Relaxed structures: Y2IrSi

In Y2IrSi, every Ir atom was replaced by Ni, Ru or Rh. Each began in the structure of Y2IrSi, and the atoms and the lattice relaxed within its symmetry.

Y2IrSi (Amm2), relaxed in vdW-DF3-opt2 (Quantum ESPRESSO):
{"group": "Amm2", "cell": {"a": 3.972, "b": 4.126, "c": 10.519}, "sites": [["Ir", "2a", 0, 0, 0.2815], ["Si", "2b", 0.5, 0, 0.4253], ["Y", "2a", 0, 0, 0.9997], ["Y", "2b", 0.5, 0, 0.7162]]}

Y2IrSi (Amm2), relaxed in LDA (GPAW):
{"group": "Amm2", "cell": {"a": 3.919, "b": 4.07, "c": 10.375}, "sites": [["Ir", "2a", 0, 0, 0.2817], ["Si", "2b", 0.5, 0, 0.4244], ["Y", "2a", 0, 0, 0], ["Y", "2b", 0.5, 0, 0.7166]]}

Y2NiSi (Amm2), relaxed in PBEsol (our DFT code):
{"group": "Amm2", "cell": {"a": 4.005, "b": 3.935, "c": 10.47}, "sites": [["Ni", "2a", 0, 0, 0.7099], ["Si", "2b", 0.5, 0, 0.5777], ["Y", "2a", 0, 0, 0.0041], ["Y", "2b", 0.5, 0, 0.2855]]}

Y2NiSi (Amm2), relaxed in vdW-DF3-opt2 (Quantum ESPRESSO):
{"group": "Amm2", "cell": {"a": 4.025, "b": 3.942, "c": 10.514}, "sites": [["Ni", "2a", 0, 0, 0.7127], ["Si", "2b", 0.5, 0, 0.5759], ["Y", "2a", 0, 0, 0.0036], ["Y", "2b", 0.5, 0, 0.2851]]}

Y2NiSi (Amm2), relaxed in HSE06 (our DFT code):
{"group": "Amm2", "cell": {"a": 4.089, "b": 3.903, "c": 10.715}, "sites": [["Ni", "2a", 0, 0, 0.7089], ["Si", "2b", 0.5, 0, 0.5765], ["Y", "2a", 0, 0, 0.0079], ["Y", "2b", 0.5, 0, 0.284]]}

Y2RuSi (Amm2), relaxed in vdW-DF3-opt2 (Quantum ESPRESSO):
{"group": "Amm2", "cell": {"a": 3.799, "b": 4.222, "c": 10.697}, "sites": [["Ru", "2a", 0, 0, 0.278], ["Si", "2b", 0.5, 0, 0.4219], ["Y", "2a", 0, 0, 0.0022], ["Y", "2b", 0.5, 0, 0.7206]]}

Y2RhSi (Amm2), relaxed in PBEsol (our DFT code):
{"group": "Amm2", "cell": {"a": 3.965, "b": 4.082, "c": 10.475}, "sites": [["Rh", "2a", 0, 0, 0.2819], ["Si", "2b", 0.5, 0, 0.4252], ["Y", "2a", 0, 0, 0.999], ["Y", "2b", 0.5, 0, 0.7166]]}

Y2RhSi (Amm2), relaxed in vdW-DF3-opt2 (Quantum ESPRESSO):
{"group": "Amm2", "cell": {"a": 4.0, "b": 4.085, "c": 10.513}, "sites": [["Rh", "2a", 0, 0, 0.2808], ["Si", "2b", 0.5, 0, 0.4267], ["Y", "2a", 0, 0, 0.9987], ["Y", "2b", 0.5, 0, 0.7164]]}

Y2RhSi (Amm2), relaxed in LDA (GPAW):
{"group": "Amm2", "cell": {"a": 3.938, "b": 4.038, "c": 10.366}, "sites": [["Rh", "2a", 0, 0, 0.2807], ["Si", "2b", 0.5, 0, 0.4259], ["Y", "2a", 0, 0, 0.9993], ["Y", "2b", 0.5, 0, 0.7167]]}

Y2RhSi (Amm2), relaxed in HSE06 (our DFT code):
{"group": "Amm2", "cell": {"a": 3.921, "b": 4.17, "c": 10.709}, "sites": [["Rh", "2a", 0, 0, 0.2823], ["Si", "2b", 0.5, 0, 0.4233], ["Y", "2a", 0, 0, 0.999], ["Y", "2b", 0.5, 0, 0.7181]]}

Y2RhSi (Amm2), relaxed in rev-vdW-DF2 (CP2K):
{"group": "Amm2", "cell": {"a": 4.024, "b": 4.074, "c": 10.557}, "sites": [["Rh", "2a", 0, 0, 0.2806], ["Si", "2b", 0.5, 0, 0.4273], ["Y", "2a", 0, 0, 0.9982], ["Y", "2b", 0.5, 0, 0.7165]]}

Y2NiSi (Amm2), held on the lattice of Y2IrSi, relaxed in r2SCAN (our DFT code):
{"group": "Amm2", "cell": {"a": 3.935, "b": 4.2, "c": 10.641}, "sites": [["Ni", "2a", 0, 0, 0.291], ["Si", "2b", 0.5, 0, 0.4196], ["Y", "2a", 0, 0, 0.9952], ["Y", "2b", 0.5, 0, 0.7169]]}

Y2NiSi (Amm2), held on the lattice of Y2IrSi, relaxed in PBEsol (our DFT code):
{"group": "Amm2", "cell": {"a": 3.935, "b": 4.126, "c": 10.489}, "sites": [["Ni", "2a", 0, 0, 0.2903], ["Si", "2b", 0.5, 0, 0.4203], ["Y", "2a", 0, 0, 0.9963], ["Y", "2b", 0.5, 0, 0.7158]]}

Y2NiSi (Amm2), held on the lattice of Y2IrSi, relaxed in vdW-DF3-opt2 (Quantum ESPRESSO):
{"group": "Amm2", "cell": {"a": 3.972, "b": 4.126, "c": 10.519}, "sites": [["Ni", "2a", 0, 0, 0.288], ["Si", "2b", 0.5, 0, 0.4222], ["Y", "2a", 0, 0, 0.9967], ["Y", "2b", 0.5, 0, 0.7159]]}

Y2NiSi (Amm2), held on the lattice of Y2IrSi, relaxed in HSE06 (our DFT code):
{"group": "Amm2", "cell": {"a": 3.849, "b": 4.243, "c": 10.76}, "sites": [["Ni", "2a", 0, 0, 0.2886], ["Si", "2b", 0.5, 0, 0.42], ["Y", "2a", 0, 0, 0.9964], ["Y", "2b", 0.5, 0, 0.7177]]}
